Relaxed structures: Cs2MnSnTe4

Films of Cs2MnSnTe4 with (001) faces were cut to different thicknesses. Each has the bulk's composition, and bare surfaces. The in-plane lattice was held at the bulk's, and all atoms relaxed.

Cs2MnSnTe4 (Fddd), spin-polarized, relaxed in PBEsol:
{"group": "Fddd", "origin": 2, "cell": {"a": 6.611, "b": 15.082, "c": 25.348}, "sites": [["Cs", "16g", 0.125, 0.125, 0.3113], ["Mn", "8b", 0.125, 0.125, 0.625], ["Sn", "8a", 0.125, 0.125, 0.125], ["Te", "32h", 0.1192, 0.2752, 0.8119]]}

The (001) surface of Cs2MnSnTe4 (Fddd), 6.3 Å film, spin-polarized, relaxed in PBEsol:
8
Lattice="8.2345 -0.001 0 -2.6507 6.0555 0 0 0 16.2265" pbc="T T F"
Cs 1.468 6.051 6.489
Te 0.751 2.106 6.569
Te 4.834 3.939 6.569
Sn 6.91 3.022 8.113
Mn 5.584 6.05 8.113
Te 6.175 0.875 9.658
Cs 2.792 3.022 9.739
Te -0.59 5.171 9.658

The (001) surface of Cs2MnSnTe4 (Fddd), 12.7 Å film, spin-polarized, relaxed in PBEsol:
16
Lattice="8.2345 -0.001 0 -2.6507 6.0555 0 0 0 22.5588" pbc="T T F"
Te 0.743 2.077 6.547
Te 4.839 3.967 6.547
Cs 1.466 6.05 6.52
Sn 6.908 3.022 8.09
Mn 5.583 6.05 8.126
Te 6.186 0.883 9.693
Cs 2.792 3.023 9.746
Te -0.604 5.162 9.693
Cs -1.322 3.022 12.813
Te 2.073 0.882 12.866
Te 3.518 5.161 12.865
Mn 1.471 6.049 14.433
Sn 2.796 3.021 14.469
Te 4.865 2.076 16.012
Te 0.727 3.967 16.012
Cs -2.647 6.05 16.039

The (001) surface of Cs2MnSnTe4 (Fddd), 19.0 Å film, spin-polarized, relaxed in PBEsol:
24
Lattice="8.2345 -0.001 0 -2.6507 6.0555 0 0 0 28.8918" pbc="T T F"
Te 0.743 2.074 6.547
Te 4.839 3.97 6.547
Cs 1.465 6.05 6.523
Sn 6.908 3.022 8.089
Mn 5.583 6.049 8.13
Te 6.186 0.886 9.698
Cs 2.791 3.022 9.741
Te -0.604 5.159 9.698
Cs -1.323 3.021 12.827
Te 2.091 0.866 12.851
Te 3.498 5.176 12.851
Sn 2.795 3.021 14.445
Mn 1.47 6.049 14.446
Te 4.856 2.076 16.04
Te 0.735 3.966 16.041
Cs -2.647 6.049 16.065
Te 6.178 0.909 19.194
Cs 2.795 3.02 19.151
Te -0.588 5.13 19.194
Mn -1.322 3.02 20.761
Sn -2.648 6.048 20.803
Te 0.71 2.156 22.345
Te 4.88 3.882 22.345
Cs 1.47 6.047 22.369
